Relaxed structures: Cs2PbClBr5

In Cs2PbClBr5, a fraction x of the Br atoms was replaced by I. Every composition used one cell of 9 atoms with 5 of these sites, and the atoms and the lattice relaxed.

Cs2PbClBr5 (I4mm), relaxed in r2SCAN (our DFT code):
{"group": "I4mm", "cell": {"a": 7.753, "c": 11.058}, "sites": [["Br", "2a", 0, 0, 0.4966], ["Br", "8c", 0.2476, 0.2476, 0.2494], ["Cl", "2a", 0, 0, 0.0169], ["Cs", "4b", 0, 0.5, 0.0001], ["Pb", "2a", 0, 0, 0.2497]]}

Cs2PbClBr5 (I4mm), relaxed in r2SCAN+rVV10 (our DFT code):
{"group": "I4mm", "cell": {"a": 7.612, "c": 10.836}, "sites": [["Br", "2a", 0, 0, 0.5007], ["Br", "8c", 0.2486, 0.2486, 0.7496], ["Cl", "2a", 0, 0, 0.0123], ["Cs", "4b", 0, 0.5, 0.5], ["Pb", "2a", 0, 0, 0.2496]]}

Cs2PbClBr5 (I4mm), relaxed in LDA (CP2K):
{"group": "I4mm", "cell": {"a": 7.414, "c": 10.553}, "sites": [["Br", "2a", 0, 0, 0.5041], ["Br", "8c", 0.2445, 0.2445, 0.7498], ["Cl", "2a", 0, 0, 0.0089], ["Cs", "4b", 0, 0.5, 0.5], ["Pb", "2a", 0, 0, 0.2488]]}

Cs2PbClI2Br3 (Fmm2), relaxed in PBEsol (our DFT code):
{"group": "Fmm2", "cell": {"a": 10.275, "b": 11.468, "c": 11.481}, "sites": [["Br", "4a", 0, 0, 0.5103], ["Br", "8c", 0, 0.2393, 0.7516], ["Cl", "4a", 0, 0, 0.9773], ["Cs", "8b", 0.25, 0.25, 0.4993], ["I", "8d", 0.2164, 0, 0.2493], ["Pb", "4a", 0, 0, 0.7508]]}

Cs2PbClI2Br3 (Fmm2), relaxed in HSE06 (our DFT code):
{"group": "Fmm2", "cell": {"a": 11.023, "b": 11.707, "c": 11.652}, "sites": [["Br", "4a", 0, 0, 0.485], ["Br", "8c", 0, 0.2335, 0.2489], ["Cl", "4a", 0, 0, 0.0281], ["Cs", "8b", 0.25, 0.25, 0.0006], ["I", "8d", 0.2381, 0, 0.7497], ["Pb", "4a", 0, 0, 0.2495]]}

Cs2PbClI3Br2 (Fmm2), unstable to distortion according to a learned potential, relaxed in PBEsol (our DFT code):
{"group": "Fmm2", "cell": {"a": 10.834, "b": 11.576, "c": 11.275}, "sites": [["Br", "8c", 0, 0.2392, 0.245], ["Cl", "4a", 0, 0, 0.0168], ["Cs", "8b", 0.25, 0.25, 0.4999], ["I", "4a", 0, 0, 0.5098], ["I", "8d", 0.2294, 0, 0.7497], ["Pb", "4a", 0, 0, 0.2454]]}

Cs2PbClI3Br2 (Fmm2), unstable to distortion according to a learned potential, relaxed in r2SCAN+rVV10 (our DFT code):
{"group": "Fmm2", "cell": {"a": 11.01, "b": 11.433, "c": 11.339}, "sites": [["Br", "8c", 0, 0.2415, 0.2454], ["Cl", "4a", 0, 0, 0.0177], ["Cs", "8b", 0.25, 0.25, 0.4997], ["I", "4a", 0, 0, 0.5071], ["I", "8d", 0.2344, 0, 0.7503], ["Pb", "4a", 0, 0, 0.2456]]}

Cs2PbClI3Br2 (Fmm2), unstable to distortion according to a learned potential, relaxed in HSE06 (our DFT code):
{"group": "Fmm2", "cell": {"a": 11.415, "b": 11.758, "c": 11.713}, "sites": [["Br", "8c", 0, 0.233, 0.2454], ["Cl", "4a", 0, 0, 0.028], ["Cs", "8b", 0.25, 0.25, 0.0002], ["I", "4a", 0, 0, 0.4991], ["I", "8d", 0.2453, 0, 0.748], ["Pb", "4a", 0, 0, 0.2469]]}

Cs2PbClI3Br2 (Fmm2), unstable to distortion according to a learned potential, relaxed in LDA (CP2K):
{"group": "Fmm2", "cell": {"a": 10.517, "b": 11.375, "c": 11.025}, "sites": [["Br", "8c", 0, 0.2413, 0.2435], ["Cl", "4a", 0, 0, 0.0117], ["Cs", "8b", 0.25, 0.25, 0.0001], ["I", "4a", 0, 0, 0.5088], ["I", "8d", 0.2233, 0, 0.7555], ["Pb", "4a", 0, 0, 0.2424]]}

Cs2PbClI4Br (I4mm), unstable to distortion according to a learned potential, relaxed in PBEsol (our DFT code):
{"group": "I4mm", "cell": {"a": 7.916, "c": 11.611}, "sites": [["Br", "2a", 0, 0, 0.4906], ["Cl", "2a", 0, 0, 0.0228], ["Cs", "4b", 0, 0.5, 0.0003], ["I", "8c", 0.2363, 0.2363, 0.7494], ["Pb", "2a", 0, 0, 0.2495]]}

Cs2PbClI4Br (I4mm), unstable to distortion according to a learned potential, relaxed in HSE06 (our DFT code):
{"group": "I4mm", "cell": {"a": 8.31, "c": 11.744}, "sites": [["Br", "2a", 0, 0, 0.4844], ["Cl", "2a", 0, 0, 0.0294], ["Cs", "4b", 0, 0.5, 0.0002], ["I", "8c", 0.2492, 0.2492, 0.2493], ["Pb", "2a", 0, 0, 0.2496]]}

Cs2PbClI5 (I4mm), unstable to distortion according to a learned potential, relaxed in PBEsol (our DFT code):
{"group": "I4mm", "cell": {"a": 8.043, "c": 11.696}, "sites": [["Cl", "2a", 0, 0, 0.0241], ["Cs", "4b", 0, 0.5, 0.4994], ["I", "2a", 0, 0, 0.5032], ["I", "8c", 0.2398, 0.2398, 0.747], ["Pb", "2a", 0, 0, 0.247]]}

Cs2PbClI5 (I4mm), unstable to distortion according to a learned potential, relaxed in r2SCAN+rVV10 (our DFT code):
{"group": "I4mm", "cell": {"a": 8.162, "c": 11.514}, "sites": [["Cl", "2a", 0, 0, 0.0199], ["Cs", "4b", 0, 0.5, 0.4992], ["I", "2a", 0, 0, 0.5056], ["I", "8c", 0.2437, 0.2437, 0.7478], ["Pb", "2a", 0, 0, 0.246]]}

Cs2PbClI5 (I4mm), unstable to distortion according to a learned potential, relaxed in HSE06 (our DFT code):
{"group": "I4mm", "cell": {"a": 8.413, "c": 11.865}, "sites": [["Cl", "2a", 0, 0, 0.0304], ["Cs", "4b", 0, 0.5, 0.4994], ["I", "2a", 0, 0, 0.4979], ["I", "8c", 0.2472, 0.2472, 0.2467], ["Pb", "2a", 0, 0, 0.2473]]}

Cs2PbClI5 (I4mm), unstable to distortion according to a learned potential, relaxed in LDA (CP2K):
{"group": "I4mm", "cell": {"a": 7.933, "c": 11.308}, "sites": [["Cl", "2a", 0, 0, 0.017], ["Cs", "4b", 0, 0.5, 0.4994], ["I", "2a", 0, 0, 0.5061], ["I", "8c", 0.2389, 0.2389, 0.7487], ["Pb", "2a", 0, 0, 0.2444]]}
